Relaxed structures: Nb2O5

In Nb2O5, one Nb atom in 8 was replaced by Ca, Cr or Pt. All runs used one cell of 28 atoms, in which the atoms and the lattice relaxed.

Ca substituting for Nb in Nb2O5 (C2/m), 1 in 8, spin-polarized, relaxed in HSE06:
28
Lattice="-0.1313 0 -9.5588 -4.6822 -6.555 5.203 -4.6822 6.555 5.203" pbc="T T T"
O -1.302 -0.341 -7.148
Nb -1.902 -0.341 -5.301
O -2.508 -1.86 -4.462
O -2.508 1.178 -4.462
Nb -3.191 -3.453 -3.514
Nb -3.191 2.771 -3.514
O -6.509 -0.341 -2.194
O -3.584 -3.545 -1.691
O -3.584 2.864 -1.691
O -2.113 -1.911 0.119
Ca -6.653 -0.341 0.142
O -2.113 1.229 0.119
O -4.445 -0.341 0.415
O -4.767 6.214 0.409
Nb -2.775 -0.341 0.931
O -7.363 -2.225 1.07
O -7.363 1.544 1.07
O -5.902 -3.973 2.744
O -5.902 3.292 2.744
O -3.223 -0.341 2.821
Nb -6.462 -3.695 4.396
Nb -6.462 3.014 4.396
O -7.01 -1.85 4.932
O -7.01 1.169 4.932
O -4.801 -3.32 5.312
O -4.801 2.639 5.312
Nb -7.555 -0.341 5.79
O -7.81 -0.341 7.738

Ca substituting for Nb in Nb2O5 (C2/m), 1 in 8, spin-polarized, relaxed in PBEsol:
28
Lattice="-0.0757 0 -9.5757 -4.7108 -6.5673 5.2399 -4.7108 6.5673 5.2399" pbc="T T T"
O -1.276 -0.341 -7.149
Nb -1.868 -0.341 -5.303
O -2.485 -1.871 -4.47
O -2.485 1.189 -4.47
Nb -3.147 -3.462 -3.5
Nb -3.147 2.779 -3.5
O -6.472 -0.341 -2.135
O -3.584 -3.579 -1.673
O -3.584 2.897 -1.673
O -2.115 -1.918 0.139
O -2.115 1.235 0.139
Ca -6.656 -0.341 0.191
O -4.459 -0.341 0.429
O -4.764 6.226 0.458
Nb -2.773 -0.341 0.957
O -7.359 -2.214 1.108
O -7.359 1.532 1.108
O -5.933 -4.006 2.772
O -3.272 -0.341 2.838
O -5.933 3.324 2.772
Nb -6.494 -3.704 4.445
Nb -6.494 3.022 4.445
O -7.028 -1.854 4.982
O -7.028 1.172 4.982
O -4.823 -3.32 5.337
O -4.823 2.637 5.337
Nb -7.568 -0.341 5.855
O -7.846 -0.341 7.811

Ca substituting for Nb in Nb2O5 (C2/m), 1 in 8, spin-polarized, relaxed in r2SCAN:
28
Lattice="-0.2589 0 -9.4686 -4.598 -6.6239 5.0903 -4.598 6.6239 5.0903" pbc="T T T"
O -1.365 -0.344 -7.116
Nb -1.957 -0.344 -5.273
O -2.568 -1.884 -4.446
O -2.568 1.195 -4.446
Nb -3.245 -3.488 -3.514
Nb -3.245 2.8 -3.514
O -6.495 -0.344 -2.276
O -3.612 -3.561 -1.673
O -3.612 2.872 -1.673
O -2.085 -1.922 0.082
Ca -6.643 -0.344 0.062
O -2.085 1.234 0.082
O -4.437 -0.344 0.342
O -4.745 6.28 0.366
Nb -2.759 -0.344 0.881
O -7.339 -2.247 0.959
O -7.339 1.559 0.959
O -5.823 -3.993 2.6
O -5.823 3.305 2.6
O -3.196 -0.344 2.773
Nb -6.38 -3.731 4.264
Nb -6.38 3.043 4.264
O -6.907 -1.858 4.741
O -6.907 1.17 4.741
O -4.733 -3.353 5.225
O -4.733 2.664 5.225
Nb -7.436 -0.344 5.62
O -7.689 -0.344 7.581

Ca substituting for Nb in Nb2O5 (C2/m), 1 in 8, spin-polarized, relaxed in r2SCAN+rVV10 (doubtful: it relaxed to a cell whose proportions differ from the given one's by over 8%):
28
Lattice="-0.6591 0 -9.1293 -4.2401 -6.7585 4.7046 -4.2401 6.7585 4.7046" pbc="T T T"
O -1.574 -0.351 -6.983
Nb -2.119 -0.351 -5.146
O -2.713 -1.913 -4.34
O -2.713 1.211 -4.34
O -5.103 -3.438 -4.169
O -5.103 2.736 -4.169
Nb -3.357 -3.555 -3.489
Nb -3.357 2.853 -3.489
O -6.362 -0.351 -2.537
O -3.612 -3.622 -1.623
O -3.612 2.92 -1.623
Ca -6.509 -0.351 -0.203
O -1.987 -1.93 -0.067
O -1.987 1.227 -0.067
O -4.569 6.407 0.142
O -4.332 -0.351 0.185
O -7.084 -2.344 0.572
O -7.084 1.641 0.572
Nb -2.653 -0.351 0.716
O -5.443 -4.032 2.168
O -5.443 3.33 2.168
O -3.019 -0.351 2.617
Nb -5.997 -3.804 3.821
Nb -5.997 3.101 3.821
O -6.409 -1.861 4.123
O -6.409 1.158 4.123
Nb -6.903 -0.351 5.021
O -7.157 -0.351 6.984

Cr substituting for Nb in Nb2O5 (C2/m), 1 in 8, spin-polarized, relaxed in HSE06:
28
Lattice="-1.0259 0 -8.3296 -3.9165 -6.5422 4.084 -3.9165 6.5422 4.084" pbc="T T T"
O -1.922 -0.34 -6.668
Nb -2.427 -0.34 -4.96
O -2.801 -2.032 -4.202
O -2.801 1.352 -4.202
Nb -3.188 -3.751 -3.51
Nb -3.188 3.071 -3.51
O -5.322 -0.34 -2.294
O -3.593 -3.885 -1.75
O -3.593 3.205 -1.75
Cr -6.083 -0.34 -0.951
O -6.513 -1.938 -0.286
O -6.513 1.258 -0.286
O -2.356 -1.964 -0.106
O -2.356 1.284 -0.106
O -4.567 6.202 0.025
O -4.617 -0.34 0.174
Nb -2.89 -0.34 0.721
O -5.175 -3.687 1.547
O -5.175 3.007 1.547
O -3.234 -0.34 2.531
Nb -5.638 -3.622 3.275
Nb -5.638 2.942 3.275
O -3.927 -3.732 4.091
O -5.99 -1.897 4.068
O -5.99 1.217 4.068
O -3.927 3.052 4.091
Nb -6.775 -0.34 4.717
O -6.801 -0.34 6.523

Cr substituting for Nb in Nb2O5 (C2/m), 1 in 8, spin-polarized, relaxed in PBEsol:
28
Lattice="-1.021 0 -8.2812 -3.8787 -6.5996 4.0574 -3.8787 6.5996 4.0574" pbc="T T T"
O -1.901 -0.343 -6.668
Nb -2.389 -0.343 -4.927
O -4.89 -3.748 -4.226
O -2.768 -2.034 -4.17
O -2.768 1.348 -4.17
O -4.89 3.062 -4.226
Nb -3.114 -3.779 -3.483
Nb -3.114 3.093 -3.483
O -5.425 -0.343 -2.407
O -3.576 -3.925 -1.724
O -3.576 3.24 -1.724
Cr -6.062 -0.343 -0.96
O -6.455 -1.947 -0.296
O -6.455 1.261 -0.296
O -2.325 -1.994 -0.099
O -2.325 1.308 -0.099
O -4.485 6.257 -0.002
O -4.561 -0.343 0.07
Nb -2.828 -0.343 0.71
O -5.108 -3.705 1.512
O -5.108 3.019 1.512
O -3.226 -0.343 2.513
Nb -5.589 -3.643 3.268
Nb -5.589 2.957 3.268
O -5.942 -1.934 4.087
O -5.942 1.248 4.087
Nb -6.667 -0.343 4.754
O -6.839 -0.343 6.567

Cr substituting for Nb in Nb2O5 (C2/m), 1 in 8, spin-polarized, relaxed in r2SCAN (doubtful: it relaxed to a cell whose proportions differ from the given one's by over 8%):
28
Lattice="-1.2981 0 -8.1207 -3.6423 -6.6778 3.8198 -3.6423 6.6778 3.8198" pbc="T T T"
O -2.064 -0.347 -6.612
Nb -2.538 -0.347 -4.888
O -2.865 -2.1 -4.213
O -2.865 1.406 -4.213
Nb -3.221 -3.836 -3.554
Nb -3.221 3.143 -3.554
O -5.033 -0.347 -2.472
O -3.591 -3.996 -1.761
O -3.591 3.302 -1.761
Cr -5.874 -0.347 -1.159
O -6.248 -2.034 -0.63
O -6.248 1.34 -0.63
O -2.35 -1.973 -0.216
O -2.35 1.279 -0.216
O -4.457 6.331 -0.058
O -4.604 -0.347 0.168
Nb -2.83 -0.347 0.634
O -4.873 -3.772 1.244
O -4.873 3.078 1.244
O -3.107 -0.347 2.468
Nb -5.38 -3.705 2.962
Nb -5.38 3.011 2.962
O -5.609 -1.916 3.696
O -5.609 1.222 3.696
O -3.693 -3.858 3.865
O -3.693 3.164 3.865
Nb -6.369 -0.347 4.346
O -6.323 -0.347 6.171

Pt substituting for Nb in Nb2O5 (C2/m), 1 in 8, spin-polarized, relaxed in HSE06:
28
Lattice="-1.1091 0 -8.2115 -3.8091 -6.7261 3.9751 -3.8091 6.7261 3.9751" pbc="T T T"
O -1.9 -0.349 -6.644
Nb -2.362 -0.349 -4.913
O -4.936 -3.752 -4.173
O -4.936 3.053 -4.173
O -2.781 -2.016 -4.137
O -2.781 1.317 -4.137
Nb -3.167 -3.751 -3.498
Nb -3.167 3.052 -3.498
O -5.568 -0.349 -2.502
O -3.565 -3.975 -1.735
O -3.565 3.276 -1.735
Pt -6.221 -0.349 -0.812
O -6.362 -2.231 -0.5
O -6.362 1.532 -0.5
O -2.294 -2.03 -0.095
O -2.294 1.331 -0.095
O -4.401 6.377 -0.085
O -4.52 -0.349 0.12
Nb -2.788 -0.349 0.668
O -5.04 -3.854 1.476
O -5.04 3.155 1.476
O -3.117 -0.349 2.466
Nb -5.537 -3.73 3.185
Nb -5.537 3.031 3.185
O -5.855 -1.944 3.893
O -5.855 1.245 3.893
Nb -6.513 -0.349 4.584
O -6.828 -0.349 6.413

Pt substituting for Nb in Nb2O5 (C2/m), 1 in 8, spin-polarized, relaxed in PBEsol:
28
Lattice="-1.1592 0 -8.1783 -3.7408 -6.7787 3.9259 -3.7408 6.7787 3.9259" pbc="T T T"
O -1.927 -0.352 -6.645
Nb -2.377 -0.352 -4.888
O -4.909 -3.793 -4.197
O -4.909 3.089 -4.197
O -2.794 -2.035 -4.132
O -2.794 1.331 -4.132
Nb -3.127 -3.785 -3.491
Nb -3.127 3.08 -3.491
O -5.572 -0.352 -2.614
O -3.571 -3.991 -1.728
O -3.571 3.286 -1.728
Pt -6.157 -0.352 -0.866
O -6.285 -2.228 -0.553
O -6.285 1.523 -0.553
O -2.277 -2.049 -0.094
O -2.277 1.344 -0.094
O -4.365 6.426 -0.103
O -4.483 -0.352 0.098
Nb -2.738 -0.352 0.673
O -4.964 -3.889 1.394
O -4.964 3.185 1.394
O -3.098 -0.352 2.476
Nb -5.453 -3.767 3.132
Nb -5.453 3.063 3.132
O -5.769 -1.971 3.8
O -5.769 1.266 3.8
Nb -6.375 -0.352 4.515
O -6.742 -0.352 6.346

Pt substituting for Nb in Nb2O5 (C2/m), 1 in 8, spin-polarized, relaxed in r2SCAN (doubtful: it relaxed to a cell whose proportions differ from the given one's by over 8%):
28
Lattice="-1.3759 0 -8.0506 -3.5417 -6.8592 3.7373 -3.5417 6.8592 3.7373" pbc="T T T"
O -2.017 -0.356 -6.606
Nb -2.457 -0.356 -4.861
O -4.957 -3.867 -4.214
O -2.84 -2.081 -4.152
O -2.84 1.368 -4.152
O -4.957 3.154 -4.214
Nb -3.188 -3.833 -3.534
Nb -3.188 3.121 -3.534
O -5.446 -0.356 -2.754
O -3.575 -4.028 -1.752
O -3.575 3.315 -1.752
Pt -6.062 -0.356 -1.019
O -6.149 -2.254 -0.758
O -6.149 1.541 -0.758
O -2.247 -2.04 -0.187
O -2.247 1.327 -0.187
O -4.264 6.503 -0.218
O -4.458 -0.356 0.067
Nb -2.695 -0.356 0.589
O -4.746 -3.917 1.184
O -4.746 3.204 1.184
O -2.981 -0.356 2.405
Nb -5.258 -3.816 2.9
Nb -5.258 3.103 2.9
O -5.496 -1.988 3.522
O -5.496 1.275 3.522
Nb -6.085 -0.356 4.218
O -6.428 -0.356 6.048
